Relaxed structures: MgZnO2

The Mg and Zn atoms of MgZnO2 were arranged in different patterns on the sites that they share. All patterns used one cell of 16 atoms with 8 of these sites, and the atoms and the lattice relaxed.

MgZnO2 (R-3m), R-3m order with 25% unlike pairs, relaxed in PBE (VASP):
{"group": "R-3m", "cell": {"a": 3.038, "c": 29.718}, "sites": [["Mg", "6c", 0, 0, 0.1255], ["O", "3a", 0, 0, 0], ["O", "3b", 0, 0, 0.5], ["O", "6c", 0, 0, 0.2478], ["Zn", "6c", 0, 0, 0.3758]]}

MgZnO2 (R-3m), R-3m order with 50% unlike pairs, relaxed in PBE (VASP):
{"group": "R-3m", "cell": {"a": 3.042, "c": 14.808}, "sites": [["Mg", "3b", 0, 0, 0.5], ["O", "6c", 0, 0, 0.2471], ["Zn", "3a", 0, 0, 0]]}

MgZnO2 (R-3m), R-3m order with 38% unlike pairs, relaxed in PBE (VASP):
{"group": "R-3m", "cell": {"a": 3.04, "c": 59.334}, "sites": [["Mg", "6c", 0, 0, 0.3127], ["Mg", "6c", 0, 0, 0.4371], ["O", "3a", 0, 0, 0], ["O", "3b", 0, 0, 0.5], ["O", "6c", 0, 0, 0.1239], ["O", "6c", 0, 0, 0.2496], ["O", "6c", 0, 0, 0.374], ["Zn", "6c", 0, 0, 0.0622], ["Zn", "6c", 0, 0, 0.1879]]}

MgZnO2 (R-3m), R-3m order with 12% unlike pairs, relaxed in PBE (VASP):
{"group": "R-3m", "cell": {"a": 3.035, "c": 59.539}, "sites": [["Mg", "6c", 0, 0, 0.1872], ["Mg", "6c", 0, 0, 0.4384], ["O", "3a", 0, 0, 0], ["O", "3b", 0, 0, 0.5], ["O", "6c", 0, 0, 0.1256], ["O", "6c", 0, 0, 0.2482], ["O", "6c", 0, 0, 0.3758], ["Zn", "6c", 0, 0, 0.0636], ["Zn", "6c", 0, 0, 0.3121]]}
